Relaxed structures: NiFe

In NiFe, one Ni atom in 16 was replaced by Nb or Re. All runs used one cell of 32 atoms, in which the atoms and the lattice relaxed.

Nb substituting for Ni in NiFe (P4/mmm), 1 in 16, spin-polarized, relaxed in r2SCAN:
{"group": "I4/mmm", "cell": {"a": 10.073, "c": 7.187}, "sites": [["Fe", "16k", 0.1239, 0.3761, 0.25], ["Fe", "16m", 0.1289, 0.1289, 0.2643], ["Nb", "2a", 0, 0, 0], ["Ni", "2b", 0, 0, 0.5], ["Ni", "4c", 0, 0.5, 0], ["Ni", "8h", 0.2456, 0.2456, 0], ["Ni", "8i", 0, 0.253, 0], ["Ni", "8j", 0, 0.2535, 0.5]]}

Nb substituting for Ni in NiFe (P4/mmm), 1 in 16, spin-polarized, relaxed in PBEsol:
{"group": "I4/mmm", "cell": {"a": 9.935, "c": 7.11}, "sites": [["Fe", "16k", 0.1244, 0.3756, 0.25], ["Fe", "16m", 0.1278, 0.1278, 0.259], ["Nb", "2a", 0, 0, 0], ["Ni", "2b", 0, 0, 0.5], ["Ni", "4c", 0, 0.5, 0], ["Ni", "8h", 0.2471, 0.2471, 0], ["Ni", "8i", 0, 0.2551, 0], ["Ni", "8j", 0, 0.2524, 0.5]]}

Re substituting for Ni in NiFe (P4/mmm), 1 in 16, spin-polarized, relaxed in r2SCAN (doubtful):
{"group": "I4/mmm", "cell": {"a": 10.068, "c": 7.118}, "sites": [["Fe", "16k", 0.1245, 0.3755, 0.25], ["Fe", "16m", 0.1267, 0.1267, 0.2561], ["Ni", "2b", 0, 0, 0.5], ["Ni", "4c", 0, 0.5, 0], ["Ni", "8h", 0.2487, 0.2487, 0], ["Ni", "8i", 0, 0.2529, 0], ["Ni", "8j", 0, 0.2515, 0.5], ["Re", "2a", 0, 0, 0]]}

Re substituting for Ni in NiFe (P4/mmm), 1 in 16, spin-polarized, relaxed in PBEsol (doubtful):
{"group": "I4/mmm", "cell": {"a": 9.915, "c": 7.065}, "sites": [["Fe", "16k", 0.1248, 0.3752, 0.25], ["Fe", "16m", 0.126, 0.126, 0.2525], ["Ni", "2b", 0, 0, 0.5], ["Ni", "4c", 0, 0.5, 0], ["Ni", "8h", 0.2495, 0.2495, 0], ["Ni", "8i", 0, 0.2537, 0], ["Ni", "8j", 0, 0.2507, 0.5], ["Re", "2a", 0, 0, 0]]}

Re substituting for Ni in NiFe (P4/mmm), 1 in 16, spin-polarized, relaxed in r2SCAN+rVV10 (doubtful):
{"group": "I4/mmm", "cell": {"a": 10.032, "c": 7.094}, "sites": [["Fe", "16k", 0.1245, 0.3755, 0.25], ["Fe", "16m", 0.1267, 0.1267, 0.2561], ["Ni", "2b", 0, 0, 0.5], ["Ni", "4c", 0, 0.5, 0], ["Ni", "8h", 0.2487, 0.2487, 0], ["Ni", "8i", 0, 0.253, 0], ["Ni", "8j", 0, 0.2515, 0.5], ["Re", "2a", 0, 0, 0]]}
